Orthorhombic Mg2NiAlO5 from first principles

The starting structure is that of Ca2MnAlO5 (Ima2), with Mn replaced by Ni, and Ca replaced by Mg.

Method
VASP relaxed the atoms and the lattice in PBE+U, with PBE PAW potentials (O, Mg, Al, Ni_pv), a 520 eV cutoff, Gaussian smearing of 0.05 eV, U = 6.2 eV on Ni d and 5×5×5 k-points along the computed cell's own vectors. r2SCAN was run once at that geometry, with no U, from the same starting spins. The spins are collinear and spin–orbit coupling is left out, so no moment has an orbital part. An atom's moment is the part within a sphere round it, so the atoms' moments needn't add up to the cell's. In a test, such moments on V to Ni lay typically 0.2 to 0.4 μB from measured ordered moments. In a test, a search of spin orders like the one below ended with antiparallel spins for three in four known antiferromagnets, and with parallel ones for seven in eight ferromagnets.

Computing times, on virtual CPUs of a shared server
Method | k-points | Work | Runs | Total CPU time
PBE+U (VASP) | 5×5×5 | 1 cell of 18 atoms, relaxed | 8 | 2.7 h
r2SCAN (VASP) | 5×5×5 | 1 cell of 18 atoms, fixed geometry | 1 | 22 min
A total includes any relaxation, mostly from another method's geometry, and further runs for band edges, spin states, other properties or references, whose cells and meshes can differ.

In a metal, r2SCAN tends to overstate moments. The PBE+U formation energy is against the pure elements, each relaxed by the same method but with no U on Ni. It includes the fitted corrections of Wang et al. (2021) that the Materials Project uses: −0.687 eV for each O and −2.541 eV for each Ni. In a test on known compounds, such values lay typically 0.05 eV per atom from measured enthalpies, and over 0.18 in one case of ten. It doesn't show whether the crystal is stable against other compounds.

Results
Property | Method and value
Net spin moment of the 18-atom cell | PBE+U gives 2.00 μB, r2SCAN gives 2.00 μB
Formation energy | PBE+U gives −2.492 eV/atom
Volume | PBE+U gives 10.12 Å³ per atom

In PBE+U the state given has parallel spins, and no gap or one of under 0.1 eV. Its spins started with sizes of 1 μB on Ni. The crystal was first relaxed from a start with parallel spins, and one other pattern of signs was then tried at that geometry. The first state is the one given. The other had antiparallel spins that cancel, and lay 88 meV per atom of Ni above it. An order that wasn't tried may lie lower. The relaxation kept the symmetry of the atoms and their starting spins. Any distortions of under 0.02 Å were then averaged out.

Structure
The crystal is orthorhombic (Ima2). Its 18-atom cell in extended XYZ format, in Å:
18
Lattice="0 0 5.1269 0 5.1696 0 -6.8749 2.5848 2.5634" pbc="T T T"
O -3.437 3.274 2.008
O -3.437 4.481 4.572
O -2.009 5.796 2.212
O -4.866 1.959 4.776
O -2.009 1.959 4.776
O -4.866 5.796 2.212
O -6.267 3.95 3.844
O -0.608 3.805 1.281
O -0.608 3.95 3.844
O -6.267 3.805 6.408
Mg -1.609 5.237 5.303
Mg -5.266 5.237 5.303
Mg -5.266 2.517 2.74
Mg -1.609 2.517 2.74
Al -3.437 2.821 5.352
Al -3.437 4.934 2.789
Ni 0 0 2.527
Ni 0 2.585 5.09

Spin moments in μB, in the same order of atoms:
PBE+U: 0.00 0.00 −0.01 −0.01 −0.01 −0.01 −0.14 −0.14 −0.14 −0.14 0.00 0.00 0.00 0.00 0.00 0.00 1.33 1.33
r2SCAN: 0.00 0.00 0.05 0.05 0.05 0.05 −0.04 −0.04 −0.04 −0.04 0.00 0.00 0.00 0.00 0.00 0.00 0.96 0.96